Relaxed structures: V2O3

In V2O3, one O atom in 24 was replaced by P or Cl. All runs used one cell of 40 atoms, in which the atoms and the lattice relaxed.

P substituting for O in V2O3 (R-3c), 1 in 24, spin-polarized, relaxed in r2SCAN:
{"group": "C2", "cell": {"a": 11.228, "b": 10.017, "c": 7.351, "beta": 96.97}, "sites": [["O", "2a", 0, 0.4099, 0], ["O", "2a", 0, 0.904, 0], ["O", "2b", 0, 0.1014, 0.5], ["O", "4c", 0.073, 0.1759, 0.155], ["O", "4c", 0.0768, 0.829, 0.6549], ["O", "4c", 0.0808, 0.672, 0.1548], ["O", "4c", 0.0865, 0.3258, 0.6597], ["O", "4c", 0.1556, 0.9251, 0.34], ["O", "4c", 0.1708, 0.0795, 0.8485], ["O", "4c", 0.1815, 0.5793, 0.846], ["O", "4c", 0.1856, 0.4185, 0.3426], ["O", "4c", 0.242, 0.1572, 0.4979], ["O", "4c", 0.2478, 0.8446, 0.001], ["P", "2b", 0, 0.5729, 0.5], ["V", "4c", 0.095, 0.2565, 0.4007], ["V", "4c", 0.0971, 0.747, 0.9003], ["V", "4c", 0.1003, 0.2541, 0.9063], ["V", "4c", 0.11, 0.7459, 0.4097], ["V", "4c", 0.1439, 0.0006, 0.6012], ["V", "4c", 0.1476, 0.0013, 0.0948], ["V", "4c", 0.154, 0.5004, 0.0931], ["V", "4c", 0.1753, 0.493, 0.603]]}

P substituting for O in V2O3 (R-3c), 1 in 24, spin-polarized, relaxed in PBEsol (doubtful):
{"group": "C2", "cell": {"a": 11.171, "b": 9.642, "c": 7.259, "beta": 100.02}, "sites": [["O", "2a", 0, 0.4144, 0], ["O", "2a", 0, 0.9109, 0], ["O", "2b", 0, 0.0914, 0.5], ["O", "4c", 0.078, 0.171, 0.1613], ["O", "4c", 0.0791, 0.8337, 0.663], ["O", "4c", 0.0832, 0.6696, 0.1617], ["O", "4c", 0.0884, 0.3252, 0.6663], ["O", "4c", 0.1541, 0.9203, 0.3306], ["O", "4c", 0.1687, 0.0822, 0.8377], ["O", "4c", 0.1762, 0.5829, 0.8438], ["O", "4c", 0.1791, 0.4161, 0.3411], ["O", "4c", 0.245, 0.1632, 0.4971], ["O", "4c", 0.2482, 0.8398, 0.0006], ["P", "2b", 0, 0.5632, 0.5], ["V", "4c", 0.0889, 0.2537, 0.4097], ["V", "4c", 0.0899, 0.7508, 0.9108], ["V", "4c", 0.0925, 0.253, 0.9125], ["V", "4c", 0.0961, 0.7491, 0.417], ["V", "4c", 0.1544, 0.001, 0.5915], ["V", "4c", 0.1563, 0.0017, 0.0888], ["V", "4c", 0.1611, 0.4997, 0.0915], ["V", "4c", 0.1814, 0.4971, 0.604]]}
